Crystal record: YLu3W4N12 (C2)

This crystal was derived from YWN3 (C2/c) by replacing 75% of the Y by Lu in an ordered pattern.

Method
We optimised the atoms and lattice with plane-wave HSE06 in VASP, keeping the symmetry. For comparison we relaxed it with r2SCAN (VASP) and the machine-learned potential SevenNet-l3i5.

Computing times, on virtual CPUs of a shared Intel Xeon server
Method | k-points | One run
HSE06 (VASP) | 2×2×2 | 28 min on 16 CPUs
r2SCAN (VASP) | 3×3×4 | 7.3 min on 6 CPUs
SevenNet-l3i5 | n/a | 2.1 s on 1 CPU
One run is the wall time to compute the 20-atom cell from scratch, at fixed geometry with those k-points, plus any analysis of its bands, orbitals and charges, which differs between methods. Semilocal runs correct the energies, forces and stresses of HSE06 (VASP) for a coarse k-mesh, and a single run's time leaves them out.

Spin-orbit coupling is left out of the properties listed below, though the crystal holds W. The HSE06 k-mesh is coarse, which can put its gap about 0.1 eV off.

Properties
Property | HSE06 | r2SCAN | SevenNet-l3i5
Band gap (eV) | 3.19 | 2.45 | n/a
Formation energy (eV/atom) | −1.045 | −1.213 | −1.063
Volume per atom (Å³) | 15.16 | 15.11 | 15.49
Bulk modulus (GPa) | n/a | n/a | 106
Harmonic-mean electron mass (m_e) | n/a | 1.395 | n/a

In HSE06 the gap is indirect.

Stability
At 0 K, SevenNet-l3i5 finds no imaginary vibration in a supercell of 40 atoms. Its HSE06 energy of mixing from YWN3 and LuWN3 in the C2/c structure is +5 meV/atom.

Structure
data_YLu3W4N12
_symmetry_space_group_name_H-M 'C2'
_symmetry_Int_Tables_number 5
_cell_length_a 11.149
_cell_length_b 9.489
_cell_length_c 6.223
_cell_angle_alpha 90
_cell_angle_beta 112.96
_cell_angle_gamma 90
loop_
_atom_site_label
_atom_site_fract_x
_atom_site_fract_y
_atom_site_fract_z
N1 0.389 0.6085 0.0952
N2 0.3888 0.3929 0.5897
N3 0.1288 0.2448 0.4134
N4 0.3707 0.2545 0.0892
N5 0.3536 0.0203 0.339
N6 0.1446 0.4791 0.1595
Lu1 0 0.0913 0.5
Y1 0 0.9096 0
Lu2 0 0.717 0.5
Lu3 0 0.2831 0
W1 0.2088 0.4107 0.4657
W2 0.2909 0.0888 0.0331